Trigonal Ta2Si3Ge5 from first principles

Ta2Si3Ge5 was built from Sn2Si3Ge5 (R3m; itself made from SiGe by substitution) by replacing Sn by Ta.

Our DFT code relaxed the cell in r2SCAN, with our DFT code's soft PAW datasets, plane waves to 500 eV, Gaussian smearing of 0.1 eV. That geometry also served for the hybrid HSE06 (our DFT code). A copy was also relaxed with the machine-learned potential PET-OMat-S.

Computing times, on virtual CPUs of a shared AMD EPYC server
Method | k-points | One run
r2SCAN (our DFT code) | 9×9×9 | 3.5 min on 1 CPU
r2SCAN (VASP) | 9×9×9 | not given
SCAN+rVV10 (VASP) | 9×9×9 | not given
HSE06 (our DFT code) | 9×9×9 | 88 s on 16 CPUs
PET-OMat-S | n/a | under 1 s on 1 CPU
One run is the wall time to compute the 10-atom cell from scratch, at fixed geometry with those k-points, plus any analysis of its bands, orbitals and charges, which differs between methods.

A machine-learned potential finds that this structure, once disturbed, distorts and gains at least 303 meV per atom. HSE06 tends to make a metal's bands too wide and its moments too large, so a GGA is often nearer to measurement. The density of states is a broadened average over interpolated bands, and can be 20% or more from the value at the Fermi level itself.

Method | Formation energy (eV/atom) | Volume per atom (Å³) | Density of states at E_F (states/eV per atom)
r2SCAN | 0.484 | 22.59 | 0.51
HSE06 | n/a | n/a | 0.40
PET-OMat-S | 0.471 | 22.79 | n/a

It has no band gap in r2SCAN, and the states at the Fermi level are mainly Ta d. It has none in HSE06 either.

At 0 K, PET-OMat-S finds it unstable, with imaginary vibration at the zone centre (down to 27i cm⁻¹). In r2SCAN it is unstable against its elements.

The crystal is trigonal (R3m). Its primitive cell in fractional coordinates:
a, b, c = 3.888, 3.888, 17.397 Å; α, β, γ = 96.42°, 90°, 120°
Si 0.0001 0.0002 0.0002
Si 0.8018 0.6037 0.4055
Si 0.1972 0.3945 0.5917
Ge 0.3493 0.6986 0.0479
Ge 0.7552 0.5104 0.2656
Ge 0.1505 0.301 0.4515
Ge 0.5469 0.0939 0.6408
Ge 0.9526 0.9051 0.8577
Ta 0.3992 0.7983 0.1975
Ta 0.5972 0.1944 0.7916